Relaxed structures from a DFT study of Ta on Ge's site in Ge (Fd-3m)

They can include metastable forms and reference structures, such as a clean host or a free molecule. Learned potentials proposed many of the starting structures, and made any amorphous part.

A periodic cell (Ge53Ta, charge -2, atomic moments summing to 0.6 μB), relaxed in HSE06:
54
Lattice="8.5147 -8.5147 0 8.5147 0 8.5147 0 -8.5147 8.5147" pbc="T T T"
Ge 8.186 -6.476 1.755
Ge 1.999 -0.662 2.046
Ta 7.934 -9.123 2.052
Ge 5.015 -3.56 2.112
Ge 6.399 -7.572 3.437
Ge 3.622 -5.008 3.551
Ge 9.377 -10.803 3.67
Ge 7.865 -9.272 4.902
Ge 10.642 -6.378 4.908
Ge 7.847 -3.516 4.965
Ge 5.016 -0.672 4.977
Ge 4.957 -6.41 5.066
Ge 2.265 -3.683 5.117
Ge 6.362 -10.6 6.334
Ge 9.2 -13.548 6.447
Ge 12.138 -10.616 6.433
Ge 9.228 -7.792 6.353
Ge 6.41 -4.918 6.402
Ge 3.424 -7.758 6.484
Ge 7.782 -12.025 7.749
Ge 13.522 -6.34 7.741
Ge 4.926 -9.212 7.778
Ge 10.648 -9.203 7.791
Ge 7.813 -6.374 7.799
Ge 10.657 -3.519 7.763
Ge 4.962 -3.571 7.885
Ge 1.667 -6.692 8.032
Ge 14.964 -10.433 9.007
Ge 11.913 -13.594 9.104
Ge 6.463 -13.514 9.224
Ge 9.226 -10.643 9.212
Ge 6.366 -7.8 9.212
Ge 12.072 -7.727 9.174
Ge 9.239 -4.919 9.218
Ge 3.532 -10.647 9.261
Ge 10.665 -12.078 10.608
Ge 7.815 -9.205 10.624
Ge 13.455 -9.126 10.588
Ge 4.9 -6.378 10.589
Ge 10.647 -6.354 10.627
Ge 7.862 -3.491 10.646
Ge 12.037 -16.371 12.034
Ge 9.193 -13.497 12.01
Ge 14.875 -13.45 11.976
Ge 12.078 -10.609 11.99
Ge 6.405 -10.631 12.07
Ge 9.232 -7.783 12.067
Ge 13.475 -12.033 13.413
Ge 7.772 -6.336 13.426
Ge 10.682 -9.22 13.453
Ge 14.998 -16.317 14.947
Ge 12.063 -13.465 14.856
Ge 9.227 -10.556 14.933
Ge 8.292 -8.763 16.399

A periodic cell (Ge53Ta, charge +1), relaxed in DD-RSH-CAM:
54
Lattice="8.5147 -8.5147 0 8.5147 0 8.5147 0 -8.5147 8.5147" pbc="T T T"
Ta 7.981 -9.042 1.991
Ge 7.904 -6.429 2.024
Ge 2.082 -0.606 2.02
Ge 5.014 -3.498 2.124
Ge 3.569 -4.941 3.481
Ge 9.285 -10.709 3.569
Ge 6.319 -7.737 3.574
Ge 7.789 -9.238 4.998
Ge 10.657 -6.375 4.951
Ge 4.904 -6.291 5.04
Ge 2.22 -3.605 5.039
Ge 7.849 -3.458 4.995
Ge 5.057 -0.667 4.995
Ge 9.234 -13.515 6.384
Ge 6.347 -10.681 6.372
Ge 12.111 -10.589 6.385
Ge 3.512 -7.792 6.381
Ge 9.244 -7.786 6.377
Ge 6.442 -4.918 6.385
Ge 7.831 -12.055 7.763
Ge 4.971 -9.197 7.761
Ge 10.65 -9.216 7.796
Ge 7.811 -6.379 7.795
Ge 13.529 -6.364 7.782
Ge 4.887 -3.627 7.795
Ge 10.667 -3.506 7.782
Ge 1.883 -6.634 7.856
Ge 14.974 -10.575 9.005
Ge 11.926 -13.616 9.16
Ge 6.422 -13.468 9.217
Ge 3.558 -10.606 9.216
Ge 9.229 -10.641 9.207
Ge 6.386 -7.801 9.206
Ge 12.093 -7.779 9.191
Ge 9.252 -4.94 9.191
Ge 10.62 -12.105 10.591
Ge 7.82 -9.208 10.605
Ge 13.466 -9.242 10.619
Ge 4.923 -6.41 10.592
Ge 10.653 -6.378 10.609
Ge 7.787 -3.563 10.614
Ge 14.854 -13.489 12.015
Ge 12.054 -10.689 12.017
Ge 9.236 -7.79 12.03
Ge 12.065 -16.342 12.08
Ge 9.205 -13.479 12.081
Ge 6.426 -10.603 12.072
Ge 13.459 -12.085 13.445
Ge 10.687 -9.209 13.404
Ge 7.819 -6.34 13.405
Ge 15.033 -16.266 14.944
Ge 12.064 -13.483 14.911
Ge 9.282 -10.513 14.947
Ge 8.267 -8.766 16.43

A periodic cell (Ge53Ta, atomic moments summing to 0.6 μB), relaxed in DD-RSH-CAM:
54
Lattice="8.5147 -8.5147 0 8.5147 0 8.5147 0 -8.5147 8.5147" pbc="T T T"
Ta 7.984 -9.04 2.039
Ge 7.91 -6.444 2.025
Ge 2.071 -0.593 2.013
Ge 5.007 -3.505 2.125
Ge 3.569 -4.941 3.505
Ge 9.304 -10.732 3.576
Ge 6.294 -7.721 3.591
Ge 10.653 -6.378 4.935
Ge 7.79 -9.234 4.979
Ge 7.846 -3.469 4.997
Ge 5.046 -0.666 4.998
Ge 4.906 -6.29 5.065
Ge 2.216 -3.601 5.06
Ge 9.229 -13.536 6.392
Ge 6.354 -10.678 6.359
Ge 12.125 -10.604 6.407
Ge 3.495 -7.803 6.386
Ge 9.242 -7.788 6.37
Ge 6.425 -4.9 6.411
Ge 7.821 -12.065 7.762
Ge 4.966 -9.21 7.76
Ge 10.652 -9.217 7.794
Ge 7.811 -6.378 7.792
Ge 13.525 -6.362 7.769
Ge 10.668 -3.507 7.768
Ge 1.833 -6.691 7.871
Ge 4.91 -3.599 7.858
Ge 15.025 -10.522 8.981
Ge 11.913 -13.632 9.122
Ge 6.416 -13.48 9.228
Ge 3.548 -10.612 9.226
Ge 9.226 -10.647 9.204
Ge 6.381 -7.804 9.203
Ge 12.093 -7.773 9.191
Ge 9.259 -4.94 9.186
Ge 10.627 -12.116 10.58
Ge 7.819 -9.21 10.607
Ge 13.483 -9.211 10.614
Ge 4.916 -6.401 10.581
Ge 10.657 -6.373 10.614
Ge 7.815 -3.547 10.6
Ge 14.865 -13.478 11.986
Ge 12.063 -10.682 11.988
Ge 9.237 -7.792 12.037
Ge 12.069 -16.345 12.067
Ge 9.199 -13.477 12.07
Ge 6.421 -10.607 12.076
Ge 13.465 -12.08 13.421
Ge 10.685 -9.23 13.402
Ge 7.801 -6.341 13.403
Ge 12.066 -13.48 14.891
Ge 15.031 -16.281 14.95
Ge 9.262 -10.516 14.952
Ge 8.315 -8.718 16.428

A periodic cell (Ge53Ta, charge -1, atomic moments summing to 1.3 μB), relaxed in DD-RSH-CAM:
54
Lattice="8.5147 -8.5147 0 8.5147 0 8.5147 0 -8.5147 8.5147" pbc="T T T"
Ge 4.968 -3.547 2.096
Ge 7.767 -6.344 2.169
Ge 2.169 -0.75 2.17
Ge 9.232 -10.652 3.564
Ge 6.376 -7.794 3.562
Ge 3.553 -4.96 3.55
Ge 7.806 -9.221 4.958
Ge 4.956 -6.401 4.964
Ge 10.645 -6.387 4.959
Ge 2.113 -3.559 4.968
Ge 7.824 -3.536 4.966
Ge 4.979 -0.691 4.964
Ge 9.241 -13.48 6.389
Ge 6.388 -10.639 6.385
Ge 12.063 -10.641 6.375
Ge 3.549 -7.783 6.387
Ge 9.225 -7.803 6.39
Ge 6.387 -4.966 6.374
Ge 7.808 -12.064 7.79
Ge 4.963 -9.218 7.789
Ge 10.647 -9.226 7.798
Ge 2.133 -6.381 7.784
Ge 7.803 -6.382 7.798
Ge 13.484 -6.39 7.792
Ge 4.967 -3.547 7.783
Ge 10.642 -3.547 7.791
Ge 7.801 -0.715 7.777
Ge 6.384 -13.48 9.222
Ge 12.069 -13.473 9.18
Ge 3.55 -10.645 9.222
Ge 9.225 -10.648 9.229
Ge 14.896 -10.649 9.181
Ge 6.379 -7.802 9.228
Ge 12.069 -7.805 9.23
Ge 9.224 -4.96 9.23
Ta 9.221 -16.325 9.288
Ge 10.652 -12.076 10.627
Ge 7.805 -9.222 10.638
Ge 13.498 -9.23 10.627
Ge 4.952 -6.376 10.627
Ge 10.643 -6.386 10.64
Ge 7.799 -3.532 10.628
Ge 12.072 -16.327 12.075
Ge 9.22 -13.473 12.077
Ge 14.904 -13.482 12.052
Ge 6.382 -10.648 12.065
Ge 12.062 -10.639 12.052
Ge 9.225 -7.805 12.074
Ge 13.483 -12.061 13.464
Ge 10.652 -9.226 13.481
Ge 7.801 -6.379 13.481
Ge 14.9 -16.333 14.902
Ge 12.065 -13.482 14.899
Ge 9.215 -10.644 14.902

A periodic cell (Ge53Ta, charge -3), relaxed in DD-RSH-CAM:
54
Lattice="8.5147 -8.5147 0 8.5147 0 8.5147 0 -8.5147 8.5147" pbc="T T T"
Ta 7.887 -9.125 2.1
Ge 4.997 -3.552 2.11
Ge 1.968 -0.688 2.068
Ge 6.466 -7.422 3.333
Ge 3.648 -5.035 3.557
Ge 9.412 -10.843 3.729
Ge 7.84 -9.354 4.845
Ge 10.605 -6.397 4.909
Ge 5.012 -6.425 5.031
Ge 7.855 -3.519 4.957
Ge 5.007 -0.671 4.981
Ge 2.306 -3.714 5.126
Ge 6.37 -10.622 6.345
Ge 9.172 -7.838 6.323
Ge 12.141 -10.622 6.448
Ge 6.411 -4.908 6.407
Ge 9.205 -13.548 6.462
Ge 3.462 -7.746 6.476
Ge 13.501 -6.34 7.737
Ge 7.776 -12.034 7.765
Ge 4.933 -9.226 7.772
Ge 10.627 -9.204 7.775
Ge 7.809 -6.375 7.794
Ge 10.639 -3.524 7.761
Ge 4.984 -3.543 7.901
Ge 1.669 -6.691 8.036
Ge 14.96 -10.386 9.017
Ge 11.931 -13.584 9.113
Ge 6.442 -13.516 9.226
Ge 9.229 -10.645 9.22
Ge 6.365 -7.805 9.213
Ge 12.05 -7.736 9.166
Ge 9.212 -4.903 9.236
Ge 3.51 -10.642 9.257
Ge 8.265 -14.978 10.12
Ge 10.676 -12.072 10.621
Ge 7.815 -9.206 10.632
Ge 13.462 -9.073 10.605
Ge 4.904 -6.384 10.601
Ge 10.641 -6.344 10.623
Ge 7.869 -3.463 10.7
Ge 12.019 -16.378 12.036
Ge 9.175 -13.518 11.984
Ge 14.883 -13.454 11.995
Ge 12.092 -10.591 11.996
Ge 6.396 -10.633 12.075
Ge 9.239 -7.782 12.072
Ge 13.468 -12.04 13.424
Ge 7.776 -6.345 13.443
Ge 10.694 -9.217 13.461
Ge 12.036 -13.474 14.846
Ge 9.219 -10.547 14.933
Ge 14.99 -16.321 14.957
Ge 8.29 -8.753 16.415

A periodic cell (Ge53Ta, charge -2, atomic moments summing to 0.6 μB), relaxed in DD-RSH-CAM:
54
Lattice="8.5147 -8.5147 0 8.5147 0 8.5147 0 -8.5147 8.5147" pbc="T T T"
Ta 7.957 -9.113 2.018
Ge 7.951 -6.468 1.97
Ge 2.012 -0.616 2.012
Ge 5.01 -3.526 2.118
Ge 6.317 -7.687 3.511
Ge 3.62 -4.991 3.534
Ge 9.343 -10.755 3.65
Ge 7.856 -9.255 4.928
Ge 10.651 -6.371 4.915
Ge 7.846 -3.5 4.982
Ge 5.024 -0.663 4.981
Ge 4.945 -6.394 5.061
Ge 2.252 -3.653 5.077
Ge 6.369 -10.622 6.342
Ge 9.232 -13.548 6.431
Ge 12.137 -10.617 6.417
Ge 3.445 -7.778 6.449
Ge 9.237 -7.781 6.36
Ge 6.412 -4.923 6.404
Ge 13.522 -6.349 7.747
Ge 7.805 -12.046 7.753
Ge 4.947 -9.208 7.769
Ge 10.654 -9.206 7.782
Ge 7.826 -6.365 7.8
Ge 10.665 -3.514 7.765
Ge 4.955 -3.575 7.874
Ge 1.747 -6.717 7.966
Ge 14.998 -10.461 8.995
Ge 11.915 -13.613 9.087
Ge 6.429 -13.488 9.229
Ge 3.535 -10.623 9.25
Ge 9.233 -10.645 9.208
Ge 6.371 -7.786 9.21
Ge 12.077 -7.74 9.179
Ge 9.247 -4.91 9.221
Ge 10.646 -12.113 10.589
Ge 7.825 -9.194 10.612
Ge 13.454 -9.186 10.555
Ge 4.909 -6.368 10.589
Ge 10.654 -6.354 10.619
Ge 7.852 -3.487 10.629
Ge 12.045 -16.357 12.039
Ge 9.181 -13.49 12.041
Ge 14.89 -13.451 11.98
Ge 12.067 -10.648 11.984
Ge 6.419 -10.611 12.073
Ge 9.244 -7.783 12.064
Ge 13.48 -12.045 13.412
Ge 10.683 -9.237 13.438
Ge 7.791 -6.338 13.428
Ge 12.073 -13.464 14.867
Ge 9.231 -10.549 14.946
Ge 15.014 -16.311 14.955
Ge 8.311 -8.749 16.407
